Relaxed structures: InAlAsSb

In InAlAsSb at 2 GPa, every Al atom was replaced by B or Ga. Each began in the structure of InAlAsSb, and the atoms and the lattice relaxed at 2 GPa within its symmetry.

InGaAsSb (Pmm2), at 2 GPa, relaxed in PBEsol (VASP):
{"group": "Pmm2", "cell": {"a": 5.4, "b": 5.426, "c": 3.02}, "sites": [["As", "1c", 0.5, 0, 0.8424], ["Ga", "1d", 0.5, 0.5, 0.7042], ["In", "1a", 0, 0, 0.0481], ["Sb", "1b", 0, 0.5, 0.4054]]}
